Relaxed structures: CuGaOS

Films of CuGaOS with (001) faces were cut to different thicknesses. Each has the bulk's composition, and bare surfaces. Indices refer to the conventional cell of the ordered crystal (P21/c). The in-plane lattice was held at the bulk's, and all atoms relaxed.

The (001) surface of CuGaOS (P21/c), 5.9 Å film, relaxed in HSE06:
16
Lattice="5.4409 0 0 0 8.6139 0 0 0 18.7276" pbc="T T F"
S 0.235 7.664 6.287
O 4.244 4.337 7.168
Ga 5.316 5.74 7.183
Cu 1.768 7.888 7.819
Cu 4.52 8.272 8.161
O 0.704 5.087 8.749
Ga 4.781 3.706 8.81
S 0.195 1.624 9.086
S 2.916 7.636 9.641
Ga 2.06 5.554 9.918
O 3.425 4.173 9.979
Cu 1.8 0.988 10.566
Cu 4.488 1.372 10.909
Ga 2.596 3.52 11.545
O 1.523 4.924 11.56
S 2.955 1.596 12.44

The (001) surface of CuGaOS (P21/c), 5.9 Å film, relaxed in PBEsol:
16
Lattice="5.2214 0 0 0 8.6609 0 0 0 18.7276" pbc="T T F"
S 0.308 7.859 6.461
O 3.966 4.495 7.148
Ga 5.025 5.919 7.253
Cu 1.718 8.009 8.105
Cu 4.33 8.316 8.323
Ga 4.579 3.756 8.733
O 0.686 5.151 8.735
S 0.274 1.676 8.855
S 2.885 7.635 9.873
O 3.297 4.16 9.993
Ga 1.968 5.554 9.994
Cu 1.719 0.994 10.405
Cu 4.329 1.302 10.623
Ga 2.414 3.392 11.475
O 1.355 4.816 11.579
S 2.918 1.452 12.267

The (001) surface of CuGaOS (P21/c), 5.9 Å film, relaxed in r2SCAN:
16
Lattice="5.2548 0 0 0 8.6839 0 0 0 18.7276" pbc="T T F"
S 0.294 7.785 6.358
O 4.004 4.453 7.165
Ga 5.067 5.869 7.222
Cu 1.758 7.943 7.952
Cu 4.366 8.278 8.225
O 0.686 5.147 8.732
Ga 4.609 3.751 8.76
S 0.235 1.66 8.943
S 2.863 7.676 9.785
O 3.313 4.188 9.995
Ga 1.982 5.585 9.968
Cu 1.738 1.057 10.503
Cu 4.385 1.393 10.776
Ga 2.439 3.466 11.505
O 1.377 4.882 11.563
S 2.922 1.55 12.37

The (001) surface of CuGaOS (P21/c), 8.8 Å film, relaxed in HSE06:
24
Lattice="5.4409 0 0 0 8.6139 0 0 0 21.673" pbc="T T F"
S 0.216 7.515 6.16
Ga 5.338 5.671 7.234
O 4.178 4.337 7.288
Cu 1.694 7.919 7.701
Cu 4.509 8.32 7.943
O 0.814 4.928 8.721
Ga 4.806 3.579 8.837
S 5.347 1.48 9.225
S 2.922 7.604 9.452
Ga 2.217 5.481 9.761
O 3.621 4.271 10.092
Cu 1.361 0.254 10.679
Cu 4.08 0.607 10.994
O 1.82 5.204 11.581
Ga 3.224 3.994 11.912
S 2.519 1.871 12.221
S 0.094 7.995 12.448
Ga 0.635 5.896 12.836
O 4.626 4.547 12.952
Cu 0.932 1.156 13.73
Cu 3.747 1.556 13.972
Ga 0.103 3.805 14.439
O 1.263 5.139 14.385
S 5.225 1.961 15.513

The (001) surface of CuGaOS (P21/c), 8.8 Å film, relaxed in PBEsol:
24
Lattice="5.2214 0 0 0 8.6609 0 0 0 21.673" pbc="T T F"
S 0.337 7.621 6.233
Ga 5.041 5.801 7.318
O 3.846 4.475 7.401
Cu 1.669 7.949 7.9
Cu 4.345 8.249 7.983
O 0.868 4.888 8.616
Ga 4.643 3.591 8.831
S 5.014 1.438 9.232
S 2.941 7.628 9.593
Ga 2.206 5.487 9.707
O 3.583 4.305 10.181
Cu 1.302 0.273 10.538
Cu 3.919 0.593 11.135
O 1.638 5.222 11.492
Ga 3.016 4.041 11.966
S 2.28 1.9 12.08
S 0.208 8.089 12.441
Ga 0.579 5.936 12.842
O 4.353 4.639 13.057
Cu 0.876 1.278 13.69
Cu 3.552 1.579 13.773
O 1.375 5.052 14.272
Ga 0.18 3.726 14.355
S 4.884 1.906 15.44

The (001) surface of CuGaOS (P21/c), 8.8 Å film, relaxed in r2SCAN:
24
Lattice="5.2548 0 0 0 8.6839 0 0 0 21.673" pbc="T T F"
S 0.27 7.587 6.174
Ga 5.08 5.772 7.277
O 3.905 4.441 7.35
Cu 1.686 7.936 7.765
Cu 4.365 8.273 7.968
O 0.824 4.933 8.658
Ga 4.649 3.596 8.815
S 5.148 1.471 9.172
S 2.87 7.651 9.536
Ga 2.179 5.507 9.734
O 3.56 4.304 10.138
Cu 1.284 0.239 10.66
Cu 3.971 0.629 11.013
O 1.695 5.248 11.535
Ga 3.076 4.046 11.939
S 2.385 1.901 12.137
S 0.107 8.081 12.501
Ga 0.606 5.957 12.858
O 4.431 4.619 13.015
Cu 0.89 1.279 13.705
Cu 3.569 1.616 13.908
O 1.35 5.111 14.323
Ga 0.174 3.781 14.396
S 4.985 1.966 15.499
